Relaxed structures: NaCrS2

In NaCrS2, every S atom was replaced by O or Se. Each began in the structure of NaCrS2, and the atoms and the lattice relaxed within its symmetry.

NaCrS2 (R-3m), spin-polarized, relaxed in LDA (SIESTA):
{"group": "R-3m", "cell": {"a": 3.494, "c": 18.993}, "sites": [["Cr", "3a", 0, 0, 0], ["Na", "3b", 0, 0, 0.5], ["S", "6c", 0, 0, 0.2671]]}

NaCrO2 (R-3m), spin-polarized, not the ground state, relaxed in PBEsol (VASP):
{"group": "R-3m", "cell": {"a": 2.986, "c": 15.775}, "sites": [["Cr", "3a", 0, 0, 0], ["Na", "3b", 0, 0, 0.5], ["O", "6c", 0, 0, 0.2683]]}

NaCrSe2 (R-3m), spin-polarized, relaxed in LDA (SIESTA):
{"group": "R-3m", "cell": {"a": 3.675, "c": 19.992}, "sites": [["Cr", "3a", 0, 0, 0], ["Na", "3b", 0, 0, 0.5], ["Se", "6c", 0, 0, 0.266]]}

NaCrSe2 (R-3m), held on the lattice of NaCrS2, spin-polarized, relaxed in PBEsol (VASP):
{"group": "R-3m", "cell": {"a": 3.538, "c": 19.24}, "sites": [["Cr", "3a", 0, 0, 0], ["Na", "3b", 0, 0, 0.5], ["Se", "6c", 0, 0, 0.2629]]}
